Relaxed structures: CaCuW2O8

In CaCuW2O8, one O atom in 32 (site 4 of 4) was replaced by F or P. All runs used one cell of 48 atoms, in which the atoms and the lattice relaxed.

CaCuW2O8 (P-1), spin-polarized, relaxed in r2SCAN:
{"group": "P-1", "cell": {"a": 4.852, "b": 5.949, "c": 6.128, "alpha": 68.29, "beta": 88.46, "gamma": 67.87}, "sites": [["Ca", "1a", 0, 0, 0], ["Cu", "1f", 0.5, 0, 0.5], ["O", "2i", 0.1615, 0.2977, 0.4885], ["O", "2i", 0.2016, 0.3046, 0.944], ["O", "2i", 0.2859, 0.7821, 0.7312], ["O", "2i", 0.3565, 0.6991, 0.323], ["W", "2i", 0.2448, 0.5198, 0.6722]]}

CaCuW2O8 (P-1), spin-polarized, relaxed in PBEsol:
{"group": "P-1", "cell": {"a": 4.836, "b": 5.94, "c": 6.134, "alpha": 67.97, "beta": 88.23, "gamma": 67.99}, "sites": [["Ca", "1a", 0, 0, 0], ["Cu", "1f", 0.5, 0, 0.5], ["O", "2i", 0.1629, 0.2976, 0.4906], ["O", "2i", 0.1985, 0.3056, 0.9441], ["O", "2i", 0.2855, 0.7856, 0.7278], ["O", "2i", 0.355, 0.698, 0.3216], ["W", "2i", 0.2441, 0.5211, 0.6702]]}

F substituting for O (site 4 of 4) in CaCuW2O8 (P-1), 1 in 32, spin-polarized, relaxed in r2SCAN:
48
Lattice="5.0941 2.4155 5.5769 -7.5264 5.4996 0.0042 -6.9518 -3.1888 5.6701" pbc="T T T"
Ca -0.022 -0.007 0.032
O -0.767 1.867 1.45
O -6.387 4.622 1.816
W -4.924 3.433 1.857
O -1.358 -0.418 2.849
Cu -7.224 1.16 2.84
Cu -2.32 1.207 2.787
O -8.234 2.769 2.771
O -3.339 2.801 2.767
Cu -5.008 6.688 2.814
O -3.988 5.094 2.887
W -4.627 -1.033 3.77
O -10.704 3.259 3.825
O -5.84 3.296 3.811
O -0.91 3.299 3.783
W -7.308 4.476 3.776
W -2.386 4.483 3.768
O 0.966 0.569 4.138
O -8.775 0.427 4.157
O -3.898 0.531 4.192
O -5.334 -1.681 5.238
O -7.965 3.925 5.306
O -2.994 3.914 5.312
O 1.902 3.883 5.372
Ca -4.692 2.411 5.537
Ca -9.562 2.312 5.609
Ca 0.119 2.394 5.653
O -4.117 6.368 5.911
O -11.218 0.776 5.99
O -6.306 0.855 5.996
O -1.582 0.891 5.973
O -10.426 4.187 7.105
O -5.462 4.18 7.096
O -0.601 4.255 7.102
F -3.628 1.506 7.375
O 1.299 1.459 7.415
W -4.728 5.782 7.447
W -2.01 0.177 7.517
W -6.981 0.266 7.503
O -8.445 1.441 7.464
O -7.99 5.064 8.243
O -5.356 -0.345 8.404
O -1.158 1.931 8.451
Cu -6.985 3.503 8.463
O -6.035 1.907 8.592
O -2.968 0.17 9.338
W -4.503 1.261 9.493
O -8.584 2.888 9.787

F substituting for O (site 4 of 4) in CaCuW2O8 (P-1), 1 in 32, spin-polarized, relaxed in PBEsol:
48
Lattice="5.0842 2.4093 5.5877 -7.5071 5.5071 -0.0095 -6.9013 -3.1625 5.6393" pbc="T T T"
Ca -0.018 -0.008 0.034
O -0.774 1.847 1.47
O -6.376 4.618 1.794
W -4.907 3.435 1.851
O -1.351 -0.416 2.835
Cu -7.195 1.175 2.819
Cu -2.31 1.21 2.784
O -8.192 2.79 2.757
O -3.316 2.812 2.759
Cu -4.986 6.697 2.803
O -3.98 5.094 2.866
W -4.595 -1.012 3.741
W -7.275 4.493 3.746
O -10.646 3.297 3.805
O -5.803 3.315 3.798
O -0.897 3.306 3.788
W -2.376 4.487 3.75
O -8.722 0.467 4.104
O 0.99 0.584 4.115
O -3.86 0.564 4.155
O -5.305 -1.649 5.219
O -7.933 3.947 5.286
O -2.993 3.927 5.301
O 1.881 3.898 5.381
Ca -4.672 2.426 5.52
Ca -9.51 2.335 5.575
Ca 0.13 2.4 5.647
O -11.151 0.805 5.946
O -4.083 6.368 5.899
O -6.254 0.859 5.966
O -1.54 0.887 5.96
O -10.39 4.207 7.11
O -5.443 4.182 7.102
O -0.601 4.244 7.112
F -3.593 1.509 7.349
O -8.401 1.452 7.422
O 1.305 1.455 7.401
W -4.699 5.792 7.443
W -1.974 0.195 7.518
W -6.933 0.282 7.482
O -7.932 5.091 8.241
O -5.303 -0.318 8.389
O -1.141 1.941 8.433
Cu -6.94 3.523 8.437
O -5.998 1.923 8.549
O -2.926 0.2 9.338
W -4.464 1.285 9.463
O -8.511 2.924 9.732

P substituting for O (site 4 of 4) in CaCuW2O8 (P-1), 1 in 32, spin-polarized, relaxed in r2SCAN:
48
Lattice="4.9835 2.1793 5.8848 -7.5976 5.3577 0.0443 -7.0273 -3.0851 6.2566" pbc="T T T"
O -0.779 1.763 1.503
W -4.99 3.25 1.689
O -6.546 4.364 1.854
Cu -2.371 1.018 2.429
O -3.41 2.583 2.561
O -4.105 4.823 2.895
O -8.446 2.587 2.957
O -1.291 -0.39 3.148
O -5.963 2.786 3.629
W -7.295 4.187 3.799
O -1.156 2.928 3.933
W -2.578 4.138 3.858
O -6.394 5.675 4.262
W -4.678 -0.907 4.413
O -10.73 3.379 4.391
O -4.188 0.692 4.91
O -8.987 0.471 5.165
O -3.416 3.683 5.309
O -7.676 3.531 5.409
O 1.824 3.342 5.636
Ca 0.026 2.021 5.792
O -5.392 -1.582 5.861
Ca -5.331 2.6 5.855
Ca -2.659 7.467 5.878
Ca -9.618 2.415 6.288
O -11.411 0.962 6.507
O -4.492 6.009 6.603
O -1.269 0.352 6.707
O -6.323 0.86 6.848
O -0.668 3.902 6.99
O -3.113 -1.297 7.879
O -6.024 4.043 7.91
P -3.668 1.921 8.087
O -8.522 1.448 8.224
O 1.255 1.625 8.237
W -5.082 5.545 8.184
W -2.057 0.117 8.252
W -7.072 0.25 8.296
Cu -2.241 3.37 8.94
O -5.516 -0.444 9.187
O -1.266 1.836 9.225
Cu -12.091 3.349 9.187
O -8.179 4.914 9.331
Cu -7.275 3.294 9.434
O -6.288 1.728 9.626
O -3.093 0.026 10.253
W -4.609 1.116 10.448
O -8.855 2.629 10.61

P substituting for O (site 4 of 4) in CaCuW2O8 (P-1), 1 in 32, spin-polarized, relaxed in PBEsol:
48
Lattice="5.028 2.2044 5.8334 -7.5782 5.3185 0.0075 -7.0514 -3.1644 6.1853" pbc="T T T"
O -0.7 1.755 1.488
W -4.964 3.224 1.686
O -6.516 4.353 1.83
Cu -2.368 0.989 2.316
O -3.384 2.564 2.553
O -8.399 2.547 2.811
O -4.115 4.763 2.908
Cu -5.038 6.388 2.926
O -1.305 -0.383 3.142
O -5.974 2.718 3.56
W -7.316 4.162 3.733
O -1.063 2.966 3.935
W -2.577 4.075 3.86
O -10.688 3.258 4.197
W -4.65 -0.968 4.273
O -6.402 5.633 4.255
O -4.178 0.62 4.829
O -9.017 0.38 5.026
O -7.722 3.436 5.32
O -3.395 3.52 5.3
O -5.351 -1.683 5.72
Ca -5.384 2.511 5.735
O 1.876 3.416 5.717
Ca 0.081 1.992 5.796
Ca -9.635 2.307 6.156
O -11.416 0.865 6.416
O -4.343 6.163 6.451
O -1.399 0.424 6.6
O -6.265 0.784 6.813
O -0.604 3.893 6.927
O -5.829 4.053 7.483
O -3.085 -1.394 7.82
P -3.61 1.953 7.957
W -4.991 5.525 7.962
O -8.548 1.322 8.136
O 1.234 1.573 8.078
W -2.048 0.035 8.187
W -7.079 0.175 8.236
Cu -2.158 3.363 8.777
O -1.242 1.793 9.106
O -8.115 4.799 9.13
O -5.483 -0.495 9.169
O -6.222 1.694 9.509
Cu -7.33 3.172 9.559
O -3.075 0.029 10.104
W -4.644 1.007 10.398
O -8.97 2.515 10.575
Ca -9.583 4.336 11.999
